Relaxed structures: InGa2As3

In InGa2As3, one As atom in 18 (site 5 of 6) was replaced by C or Sn. All runs used one cell of 36 atoms, in which the atoms and the lattice relaxed.

C substituting for As (site 5 of 6) in InGa2As3 (P3m1), 1 in 18, relaxed in r2SCAN (VASP):
{"group": "P31m", "cell": {"a": 7.013, "c": 20.158}, "sites": [["As", "1a", 0, 0, 0.538], ["As", "1a", 0, 0, 0.8793], ["As", "2b", "1/3", "2/3", 0.2161], ["As", "2b", "1/3", "2/3", 0.535], ["As", "2b", "1/3", "2/3", 0.8849], ["As", "3c", 0, 0.3261, 0.3734], ["As", "3c", 0, 0.327, 0.0456], ["As", "3c", 0, 0.3352, 0.6987], ["C", "1a", 0, 0, 0.2203], ["Ga", "1a", 0, 0, 0.0008], ["Ga", "1a", 0, 0, 0.3193], ["Ga", "1a", 0, 0, 0.6597], ["Ga", "2b", "1/3", "2/3", 0.0084], ["Ga", "2b", "1/3", "2/3", 0.3364], ["Ga", "2b", "1/3", "2/3", 0.657], ["Ga", "3c", 0, 0.3298, 0.495], ["In", "3c", 0, 0.2887, 0.179], ["In", "3c", 0, 0.3378, 0.8292]]}

C substituting for As (site 5 of 6) in InGa2As3 (P3m1), 1 in 18, relaxed in PBE (VASP):
{"group": "P31m", "cell": {"a": 7.106, "c": 20.41}, "sites": [["As", "1a", 0, 0, 0.5379], ["As", "1a", 0, 0, 0.8792], ["As", "2b", "1/3", "2/3", 0.2157], ["As", "2b", "1/3", "2/3", 0.535], ["As", "2b", "1/3", "2/3", 0.8848], ["As", "3c", 0, 0.3258, 0.3731], ["As", "3c", 0, 0.3268, 0.046], ["As", "3c", 0, 0.3352, 0.6989], ["C", "1a", 0, 0, 0.22], ["Ga", "1a", 0, 0, 0.001], ["Ga", "1a", 0, 0, 0.3185], ["Ga", "1a", 0, 0, 0.6598], ["Ga", "2b", "1/3", "2/3", 0.0086], ["Ga", "2b", "1/3", "2/3", 0.3362], ["Ga", "2b", "1/3", "2/3", 0.6571], ["Ga", "3c", 0, 0.3298, 0.495], ["In", "3c", 0, 0.288, 0.1793], ["In", "3c", 0, 0.3377, 0.8294]]}

Sn substituting for As (site 5 of 6) in InGa2As3 (P3m1), 1 in 18, spin-polarized, relaxed in r2SCAN (VASP):
{"group": "P31m", "cell": {"a": 7.1, "c": 20.563}, "sites": [["As", "1a", 0, 0, 0.5396], ["As", "1a", 0, 0, 0.8799], ["As", "2b", "1/3", "2/3", 0.2201], ["As", "2b", "1/3", "2/3", 0.5418], ["As", "2b", "1/3", "2/3", 0.8767], ["As", "3c", 0, 0.3321, 0.6997], ["As", "3c", 0, 0.3358, 0.382], ["As", "3c", 0, 0.338, 0.0357], ["Ga", "1a", 0, 0, 0.3461], ["Ga", "1a", 0, 0, 0.6598], ["Ga", "1a", 0, 0, 0.9997], ["Ga", "2b", "1/3", "2/3", 0.3414], ["Ga", "2b", "1/3", "2/3", 0.6616], ["Ga", "2b", "1/3", "2/3", 0.9956], ["Ga", "3c", 0, 0.3362, 0.5021], ["In", "3c", 0, 0.3309, 0.8282], ["In", "3c", 0, 0.3439, 0.1639], ["Sn", "1a", 0, 0, 0.2215]]}

Sn substituting for As (site 5 of 6) in InGa2As3 (P3m1), 1 in 18, spin-polarized, relaxed in PBE (VASP):
{"group": "P31m", "cell": {"a": 7.204, "c": 20.878}, "sites": [["As", "1a", 0, 0, 0.5397], ["As", "1a", 0, 0, 0.8795], ["As", "2b", "1/3", "2/3", 0.2198], ["As", "2b", "1/3", "2/3", 0.5421], ["As", "2b", "1/3", "2/3", 0.8764], ["As", "3c", 0, 0.332, 0.6999], ["As", "3c", 0, 0.336, 0.3822], ["As", "3c", 0, 0.3378, 0.0353], ["Ga", "1a", 0, 0, 0.3471], ["Ga", "1a", 0, 0, 0.6601], ["Ga", "1a", 0, 0, 0.9994], ["Ga", "2b", "1/3", "2/3", 0.3417], ["Ga", "2b", "1/3", "2/3", 0.6621], ["Ga", "2b", "1/3", "2/3", 0.9953], ["Ga", "3c", 0, 0.3364, 0.5025], ["In", "3c", 0, 0.3309, 0.8281], ["In", "3c", 0, 0.3437, 0.1631], ["Sn", "1a", 0, 0, 0.2224]]}
